Monoclinic CPb3 from first principles

CPb3 was derived from GeSi3 (Pm; itself made from Si by substitution) by replacing Ge by C, then replacing Si by Pb.

Our DFT code relaxed the cell in PBEsol, with our DFT code's soft PAW datasets, plane waves to 420 eV, Gaussian smearing of 0.1 eV. A copy was also relaxed with the machine-learned potential PET-OMAD-S.

Computing times, on virtual CPUs of a shared Intel Xeon (Granite Rapids) server
Method | k-points | One run
PBEsol (our DFT code) | 5×9×3 | 5.2 min on 1 CPU
r2SCAN (VASP) | 5×9×3 | not given
PET-OMAD-S | n/a | under 1 s on 1 CPU
One run is the wall time to compute the 12-atom cell from scratch, at fixed geometry with those k-points, plus any analysis of its bands, orbitals and charges, which differs between methods.

An atom moved by 1.5 Å as the cell relaxed, so its bonds may not be those that it was built with. The cell's proportions changed by 32% as it relaxed. The density of states is a broadened average over interpolated bands, and can be 20% or more from the value at the Fermi level itself. The formation energy's elemental references include diamond-cubic C.

Formation energy (eV/atom): PBEsol gives 0.683, PET-OMAD-S gives 0.678
Volume per atom (Å³): PBEsol gives 28.55, PET-OMAD-S gives 28.85
Bulk modulus (GPa): PET-OMAD-S gives 20
Density of states within 0.4 eV of E_F (states/eV per atom): PBEsol gives 0.40

It has no band gap in PBEsol, and the states at the Fermi level are mainly Pb p.

At 0 K, PET-OMAD-S finds no imaginary vibration in a supercell of 24 atoms. In PBEsol it is unstable against its elements.

data_CPb3
_symmetry_space_group_name_H-M 'Pm'
_symmetry_Int_Tables_number 6
_cell_length_a 7.989
_cell_length_b 3.529
_cell_length_c 12.161
_cell_angle_alpha 90
_cell_angle_beta 92.24
_cell_angle_gamma 90
loop_
_atom_site_label
_atom_site_fract_x
_atom_site_fract_y
_atom_site_fract_z
Pb1 0.9192 0 0.2261
Pb2 0.3302 0 0.1603
Pb3 0.6004 0.5 0.3136
Pb4 0.6591 0.5 0.0507
Pb5 0.9253 0 0.5014
Pb6 0.1772 0.5 0.6598
Pb7 0.5392 0.5 0.57
Pb8 0.3218 0 0.8968
Pb9 0.7531 0 0.8035
C1 0.7077 0 0.6168
C2 0.9599 0.5 0.827
C3 0.107 0.5 0.8739